CuAlBi2P2 (C2)

CuAlBi2P2 was modelled from AgAlAs2P2 (C2; itself made from CdAs2 by substitution) by replacing Ag by Cu, then replacing As by Bi.

GPAW relaxed the cell in PBEsol, with GPAW's PBE PAW data sets, plane waves to 550 eV, Gaussian smearing of 0.02 eV.

Computing times, on virtual CPUs of a shared server
Method | k-points | One run
PBEsol (GPAW) | 7×7×5 | 2.6 min on 2 CPUs
r2SCAN (VASP) | 7×7×5 | not given
B3PW91 (PySCF) | 4×4×3 | not given
One run is the wall time to compute the 6-atom cell from scratch, at fixed geometry with those k-points, plus any analysis of its bands, orbitals and charges, which differs between methods.

The formation energy's elemental references include orthorhombic P. A review of the runs doubts the band gap from B3PW91 (PySCF), as the run may have ended in a false, metastable or unconverged electronic or spin state.

The crystal is monoclinic (C2). Its primitive cell in JSON:
{"lattice_angstrom": [[5.8799, 0.0473, 0.2895], [4.2363, 4.0778, 0.2895], [-4.2724, -1.7422, 5.2893]], "species": ["Al", "P", "P", "Bi", "Bi", "Cu"], "fractional": [[0.2697, 0.7303, 0.5], [0.7155, 0.4125, 0.3254], [0.5875, 0.2845, 0.6746], [0.6098, 0.8587, 0.2225], [0.1413, 0.3902, 0.7775], [0.9262, 0.0738, 0.0]]}

In PBEsol it is unstable against its elements.

Property | PBEsol
Formation energy (eV/atom) | 0.049
Volume per atom (Å³) | 21.93

It has no band gap in PBEsol. The machine-learned potential MACE-MPA-0 has no result, as it relaxes the crystal to another structure.